Computed properties of Sn2SiGeTe8 (Pmmm)

This crystal was derived from SnGeO4 (Pmmm; itself made from SnO2 by substitution) by replacing 50% of the Ge by Si in an ordered pattern, then replacing O by Te.

The geometry is from PBEsol (VASP, 520 eV cutoff) under symmetry constraints. Values from the machine-learned potential MACE-MPA-0 follow a separate relaxation.

Computing times, on virtual CPUs of a shared server
Method | k-points | One run
PBEsol (VASP) | 9×4×4 | 3.8 min on 6 CPUs
TPSS (VASP) | 9×4×4 | 5 min on 8 CPUs
HSEsol (VASP) | 5×2×2 | 6.6 min on 12 CPUs
MACE-MPA-0 | n/a | under 1 s on 1 CPU
One run is the wall time to compute the 12-atom cell from scratch, at fixed geometry with those k-points, plus any analysis of its bands, orbitals and charges, which differs between methods.

A machine-learned potential finds that this structure, once disturbed, distorts and gains at least 162 meV per atom. The density of states is a broadened average over interpolated bands, and can be 20% or more from the value at the Fermi level itself.

Property | Method and value
Formation energy (eV/atom) | PBEsol gives 0.188, MACE-MPA-0 gives 0.125
Volume per atom (Å³) | PBEsol gives 31.84, MACE-MPA-0 gives 33.14
Density of states within 0.4 eV of E_F (states/eV per atom) | PBEsol gives 0.75

It has no band gap in PBEsol, and the states at the Fermi level are mainly Te p.

At 0 K, MACE-MPA-0 finds it unstable, with imaginary vibration at the zone centre (down to 83i cm⁻¹). In PBEsol it is unstable against its elements.

The crystal is orthorhombic (Pmmm). Its primitive cell in POSCAR format:
Sn2SiGeTe8
1.0
-4.2782 0 0
0 -9.368 0
0 0 9.533
Te Si Ge Sn
8 1 1 2
Direct
0.5 0.7168 0.5
0.5 0.2832 0.5
0 0 0.6859
0 0 0.3141
0.5 0.1891 0
0.5 0.8109 0
0 0.5 0.2005
0 0.5 0.7995
0.5 0 0.5
0 0 0
0.5 0.5 0
0 0.5 0.5